Relaxed structures: Pt2Pd

Films of Pt2Pd with (110) faces were cut to different thicknesses. Each has the bulk's composition, and bare surfaces. Indices refer to the conventional cell of the ordered crystal (I4/mmm). On the cubic axes of the simpler crystal in which Pd and Pt aren't told apart, (110) is of the type {100}. The in-plane lattice was held at the bulk's, and all atoms relaxed.

Pt2Pd (I4/mmm), relaxed in r2SCAN:
{"group": "I4/mmm", "cell": {"a": 2.781, "c": 11.74}, "sites": [["Pd", "2a", 0, 0, 0], ["Pt", "4e", 0, 0, 0.3339]]}

Pt2Pd (I4/mmm), relaxed in r2SCAN+D3(BJ)-ATM:
{"group": "I4/mmm", "cell": {"a": 2.775, "c": 11.714}, "sites": [["Pd", "2a", 0, 0, 0], ["Pt", "4e", 0, 0, 0.334]]}

The (110) surface of Pt2Pd (I4/mmm), 3.9 Å film, relaxed in r2SCAN:
6
Lattice="3.9329 0 0 -1.9664 5.8705 0 0 0 14.9544" pbc="T T F"
Pd 1.966 0 6.468
Pt 0 1.963 6.566
Pt 1.966 3.907 6.566
Pt 1.966 1.963 8.388
Pt 0 3.907 8.388
Pd 0 0 8.486

The (110) surface of Pt2Pd (I4/mmm), 3.9 Å film, relaxed in PBEsol:
6
Lattice="3.9089 0 0 -1.9545 5.8273 0 0 0 14.9544" pbc="T T F"
Pd 1.954 0 6.49
Pt 0 1.949 6.566
Pt 1.954 3.878 6.566
Pt 1.954 1.949 8.389
Pt 0 3.878 8.389
Pd 0 0 8.464

The (110) surface of Pt2Pd (I4/mmm), 3.9 Å film, relaxed in r2SCAN+D3(BJ)-ATM:
6
Lattice="3.9247 0 0 -1.9624 5.8567 0 0 0 14.9544" pbc="T T F"
Pd 1.962 0 6.467
Pt 0 1.958 6.565
Pt 1.962 3.899 6.565
Pt 1.962 1.958 8.39
Pt 0 3.899 8.39
Pd 0 0 8.487

The (110) surface of Pt2Pd (I4/mmm), 5.9 Å film, relaxed in r2SCAN:
9
Lattice="3.9329 0 0 -1.9664 5.8705 0 0 0 16.9089" pbc="T T F"
Pd 1.966 0 6.43
Pt 0 1.985 6.592
Pt 1.966 3.885 6.592
Pd 0 0 8.454
Pt 1.966 1.891 8.454
Pt 0 3.98 8.454
Pt 0 1.985 10.317
Pt 1.966 3.885 10.317
Pd 1.966 0 10.479

The (110) surface of Pt2Pd (I4/mmm), 5.9 Å film, relaxed in PBEsol:
9
Lattice="3.9089 0 0 -1.9545 5.8273 0 0 0 16.9089" pbc="T T F"
Pd 1.954 0 6.465
Pt 0 1.967 6.596
Pt 1.954 3.86 6.596
Pd 0 0 8.454
Pt 1.954 1.886 8.454
Pt 0 3.941 8.454
Pt 0 1.967 10.313
Pt 1.954 3.86 10.313
Pd 1.954 0 10.443

The (110) surface of Pt2Pd (I4/mmm), 5.9 Å film, relaxed in r2SCAN+D3(BJ)-ATM:
9
Lattice="3.9247 0 0 -1.9624 5.8567 0 0 0 16.9089" pbc="T T F"
Pd 1.962 0 6.432
Pt 0 1.979 6.591
Pt 1.962 3.878 6.591
Pd 0 0 8.454
Pt 1.962 1.887 8.454
Pt 0 3.97 8.454
Pt 0 1.979 10.318
Pt 1.962 3.878 10.318
Pd 1.962 0 10.477

The (110) surface of Pt2Pd (I4/mmm), 7.8 Å film, relaxed in r2SCAN:
12
Lattice="3.9329 0 0 -1.9664 5.8705 0 0 0 18.8633" pbc="T T F"
Pd 1.966 0 6.445
Pt 0 1.986 6.587
Pt 1.966 3.885 6.587
Pd 0 0 8.428
Pt 1.966 1.923 8.476
Pt 0 3.947 8.476
Pd 1.966 0 10.435
Pt 0 1.923 10.387
Pt 1.966 3.947 10.387
Pt 1.966 1.986 12.276
Pt 0 3.885 12.276
Pd 0 0 12.418

The (110) surface of Pt2Pd (I4/mmm), 7.8 Å film, relaxed in PBEsol:
12
Lattice="3.9089 0 0 -1.9545 5.8273 0 0 0 18.8633" pbc="T T F"
Pd 1.954 0 6.481
Pt 0 1.967 6.597
Pt 1.954 3.86 6.597
Pd 0 0 8.438
Pt 1.954 1.913 8.477
Pt 0 3.914 8.477
Pd 1.954 0 10.425
Pt 0 1.913 10.386
Pt 1.954 3.914 10.386
Pt 1.954 1.967 12.266
Pt 0 3.86 12.266
Pd 0 0 12.382

The (110) surface of Pt2Pd (I4/mmm), 7.8 Å film, relaxed in r2SCAN+D3(BJ)-ATM:
12
Lattice="3.9247 0 0 -1.9624 5.8567 0 0 0 18.8633" pbc="T T F"
Pd 1.962 0 6.45
Pt 0 1.98 6.589
Pt 1.962 3.877 6.589
Pd 0 0 8.431
Pt 1.962 1.919 8.478
Pt 0 3.938 8.478
Pd 1.962 0 10.432
Pt 0 1.919 10.385
Pt 1.962 3.938 10.385
Pt 1.962 1.98 12.274
Pt 0 3.877 12.274
Pd 0 0 12.413

The (110) surface of Pt2Pd (I4/mmm), 9.8 Å film, relaxed in r2SCAN:
15
Lattice="3.9329 0 0 -1.9664 5.8705 0 0 0 20.8178" pbc="T T F"
Pd 1.966 0 6.44
Pt 0 1.997 6.572
Pt 1.966 3.873 6.572
Pd 0 0 8.417
Pt 1.966 1.922 8.474
Pt 0 3.948 8.474
Pd 1.966 0 10.409
Pt 0 1.951 10.409
Pt 1.966 3.919 10.409
Pt 1.966 1.922 12.344
Pt 0 3.948 12.344
Pd 0 0 12.401
Pt 0 1.997 14.246
Pt 1.966 3.873 14.246
Pd 1.966 0 14.378

The (110) surface of Pt2Pd (I4/mmm), 9.8 Å film, relaxed in PBEsol:
15
Lattice="3.9089 0 0 -1.9545 5.8273 0 0 0 20.8178" pbc="T T F"
Pd 1.954 0 6.483
Pt 0 1.975 6.587
Pt 1.954 3.852 6.587
Pd 0 0 8.433
Pt 1.954 1.912 8.479
Pt 0 3.915 8.479
Pd 1.954 0 10.409
Pt 0 1.935 10.409
Pt 1.954 3.892 10.409
Pt 1.954 1.912 12.339
Pt 0 3.915 12.339
Pd 0 0 12.385
Pt 0 1.975 14.231
Pt 1.954 3.852 14.231
Pd 1.954 0 14.335

The (110) surface of Pt2Pd (I4/mmm), 9.8 Å film, relaxed in r2SCAN+D3(BJ)-ATM:
15
Lattice="3.9247 0 0 -1.9624 5.8567 0 0 0 20.8178" pbc="T T F"
Pd 1.962 0 6.447
Pt 0 1.991 6.576
Pt 1.962 3.866 6.576
Pd 0 0 8.423
Pt 1.962 1.918 8.478
Pt 0 3.939 8.478
Pd 1.962 0 10.409
Pt 0 1.946 10.409
Pt 1.962 3.911 10.409
Pt 1.962 1.918 12.34
Pt 0 3.939 12.34
Pd 0 0 12.395
Pt 0 1.991 14.242
Pt 1.962 3.866 14.242
Pd 1.962 0 14.371
